Relaxed structures: CsK5Cl6

The amount of Te in CsK5Cl6 was varied, by putting it in place of one Cl atom (next to 6 K) in cells of 36, 24 and 12 atoms. In each cell the atoms and the lattice relaxed.

Te substituting for Cl (next to 6 K) in CsK5Cl6 (C2/m), 5.56% Te, spin-polarized, relaxed in PBE (GPAW):
36
Lattice="7.6922 -6.9406 -0.0506 7.6922 6.9406 -0.0506 -5.6725 0 11.802" pbc="T T T"
K 7.795 -4.463 -0.046
K 7.695 0 -0.032
K 7.795 4.463 -0.046
Cl 2.114 0 0.946
Cl 9.771 -2.312 0.971
Cl 9.771 2.312 0.971
K 4.154 -2.304 1.868
K 4.154 2.304 1.868
K 11.691 0 1.967
Cl 6.269 -4.637 2.719
Cl 6.269 4.637 2.719
Cl 6.273 0 2.781
K 8.289 -2.332 3.82
K 0.63 0 3.796
K 8.289 2.332 3.82
Cl 10.244 0 4.726
Cl 2.553 -2.313 4.768
Cl 2.553 2.313 4.768
Cs 4.884 -4.603 5.816
Cs 4.884 4.603 5.816
Cs 4.843 0 5.888
Cl 7.16 -2.302 6.936
Cl 7.16 2.302 6.936
Cl -0.552 0 6.954
K 9.229 0 7.686
K 1.375 -2.305 7.913
K 1.375 2.305 7.913
Cl 3.459 -4.625 8.896
Cl 3.459 4.625 8.896
Cl 3.424 0 8.971
K 5.474 -2.474 9.842
K 5.474 2.474 9.842
K -2.132 0 9.876
Te 7.645 0 10.745
Cl -0.075 -2.241 10.801
Cl -0.075 2.241 10.801

Te substituting for Cl (next to 6 K) in CsK5Cl6 (C2/m), 8.33% Te, spin-polarized, relaxed in PBE (GPAW):
24
Lattice="-7.7624 2.3345 0.0289 -0.0412 9.2008 0.1095 -2.1017 -2.4321 -11.8912" pbc="T T T"
K -9.688 6.71 -11.756
K -9.759 2.339 -11.711
Cl -7.73 -0.034 -10.815
Cl -7.673 4.526 -10.778
K -5.622 2.226 -9.944
K -5.775 6.918 -9.662
Cl -3.492 -0.02 -8.97
Cl -3.52 4.527 -9.03
K -1.461 2.227 -7.916
K -1.506 6.817 -7.927
Cl -7.242 2.235 -7.068
Cl -7.31 6.847 -6.891
Cs -4.956 4.51 -5.92
Cs -4.967 9.138 -5.795
Cl -2.668 6.789 -4.86
Cl -2.647 2.22 -4.762
K -8.365 2.184 -4.083
K -0.741 4.536 -3.801
Cl -6.442 4.595 -2.807
Cl -6.411 9.138 -2.755
K -4.314 6.777 -1.96
K -4.418 2.395 -1.867
Cl -2.151 4.599 -0.925
Te -2.13 9.209 -0.87

Te substituting for Cl (next to 6 K) in CsK5Cl6 (C2/m), 16.7% Te, spin-polarized, relaxed in PBE (GPAW):
12
Lattice="0 -4.383 0 -8.0584 2.1915 -0.1087 -2.3668 2.1915 -12.2248" pbc="T T T"
K -10.106 2.192 -12.123
Cl -8.103 0 -11.181
K -6.013 2.192 -10.101
Cl -3.721 0 -9.257
K -1.625 -2.192 -8.192
Cl -7.62 2.192 -7.336
Cs -5.212 0 -6.181
Cl -2.836 -2.192 -5.134
K -8.828 2.192 -4.345
Cl -6.755 0 -3.091
K -4.743 -2.192 -2.18
Te -2.202 0 -1.047
